Relaxed structures: Ga2NCl

In Ga2NCl, every N atom was replaced by P or As. Each began in the structure of Ga2NCl, and the atoms and the lattice relaxed within its symmetry.

Ga2PCl (Pmn21), relaxed in rev-vdW-DF2 (VASP):
{"group": "Pmn2_1", "cell": {"a": 3.589, "b": 10.116, "c": 5.034}, "sites": [["Cl", "2a", 0, 0.4159, 0.7459], ["Ga", "2a", 0, 0.7505, 0.2706], ["Ga", "2a", 0, 0.9119, 0.8925], ["P", "2a", 0, 0.1255, 0.091]]}
